Relaxed structures: Cs2LiBiCl6

In Cs2LiBiCl6, every Cs atom was replaced by K or Rb. Each began in the structure of Cs2LiBiCl6, and the atoms and the lattice relaxed within its symmetry.

Cs2LiBiCl6 (P4/mmm), unstable to distortion according to a learned potential, relaxed in LDA (VASP):
{"group": "P4/mmm", "cell": {"a": 5.26, "c": 10.395}, "sites": [["Bi", "1b", 0, 0, 0.5], ["Cl", "2e", 0, 0.5, 0.5], ["Cl", "2f", 0, 0.5, 0], ["Cl", "2g", 0, 0, 0.248], ["Cs", "2h", 0.5, 0.5, 0.2007], ["Li", "1a", 0, 0, 0]]}

K2LiBiCl6 (P4/mmm), unstable to distortion according to a learned potential, relaxed in LDA (VASP):
{"group": "P4/mmm", "cell": {"a": 5.204, "c": 10.344}, "sites": [["Bi", "1b", 0, 0, 0.5], ["Cl", "2e", 0, 0.5, 0.5], ["Cl", "2f", 0, 0.5, 0], ["Cl", "2g", 0, 0, 0.2456], ["K", "2h", 0.5, 0.5, 0.1694], ["Li", "1a", 0, 0, 0]]}

Rb2LiBiCl6 (P4/mmm), unstable to distortion according to a learned potential, relaxed in LDA (VASP):
{"group": "P4/mmm", "cell": {"a": 5.227, "c": 10.362}, "sites": [["Bi", "1b", 0, 0, 0.5], ["Cl", "2e", 0, 0.5, 0.5], ["Cl", "2f", 0, 0.5, 0], ["Cl", "2g", 0, 0, 0.2467], ["Li", "1a", 0, 0, 0], ["Rb", "2h", 0.5, 0.5, 0.1834]]}

Rb2LiBiCl6 (P4/mmm), held on the lattice of Cs2LiBiCl6, relaxed in LDA (VASP):
{"group": "P4/mmm", "cell": {"a": 5.26, "c": 10.395}, "sites": [["Bi", "1b", 0, 0, 0.5], ["Cl", "2e", 0, 0.5, 0.5], ["Cl", "2f", 0, 0.5, 0], ["Cl", "2g", 0, 0, 0.2473], ["Li", "1a", 0, 0, 0], ["Rb", "2h", 0.5, 0.5, 0.1823]]}
